Monoclinic PtSeBr from first principles

This crystal was built from PdSBr (C2/m) by replacing S by Se, then replacing Pd by Pt.

The geometry is from r2SCAN+rVV10 (VASP, 450 eV cutoff) under symmetry constraints. Single-point runs followed with the hybrid HSE06 (VASP) and the hybrid TPSSh (VASP). Values from rev-vdW-DF2 (VASP) follow a separate relaxation.

Computing times, on virtual CPUs of a shared Intel Xeon server
Method | k-points | One run
r2SCAN+rVV10 (VASP) | 8×8×8 | not given
rev-vdW-DF2 (VASP) | 8×8×8 | not given
r2SCAN (GPAW) | 8×8×8 | 10 min on 8 CPUs
TPSSh (VASP) | 4×4×4 | not given
HSE06 (VASP) | 4×4×4 | not given
One run is the wall time to compute the 6-atom cell from scratch, at fixed geometry with those k-points, plus any analysis of its bands, orbitals and charges, which differs between methods.

The TPSSh k-mesh misses a band edge, which was reached by a step of 0.18 eV along the r2SCAN+rVV10 bands. Spin-orbit coupling is left out of the properties listed below, though the crystal holds Pt. The formation energy's elemental references include the Br2 molecule. TPSSh is a global hybrid on the meta-GGA TPSS.

The crystal is monoclinic, C2/m (No. 12), with a = 13.146 Å, b = 3.563 Å, c = 7.669 Å, β = 123.2°. Its sites are Se 4i (0.4270, 0, 0.056); Br 4i (0.1583, 0, 0.598); Pt 4i (0.2003, 0, 0.162). Pt has 2 Br at 2.51 and 2 Se at 2.39 Å.

Property | Method and value
Band gap (eV) | r2SCAN+rVV10 gives 1.37, HSE06 gives 2.10, rev-vdW-DF2 gives 0.90, TPSSh gives 1.86
Formation energy (eV/atom) | r2SCAN+rVV10 gives −0.431, rev-vdW-DF2 gives −0.344
Volume per atom (Å³) | r2SCAN+rVV10 gives 25.06, rev-vdW-DF2 gives 25.18
Harmonic-mean electron mass (m_e) | r2SCAN+rVV10 gives 0.465, rev-vdW-DF2 gives 0.437
Harmonic-mean hole mass (m_e) | rev-vdW-DF2 gives 1.07

In r2SCAN+rVV10 the gap is indirect; the conduction edge is mainly Pt d and Se p. HLE16 in the program VASP disagrees on the harmonic-mean electron mass, giving 0.726 m_e.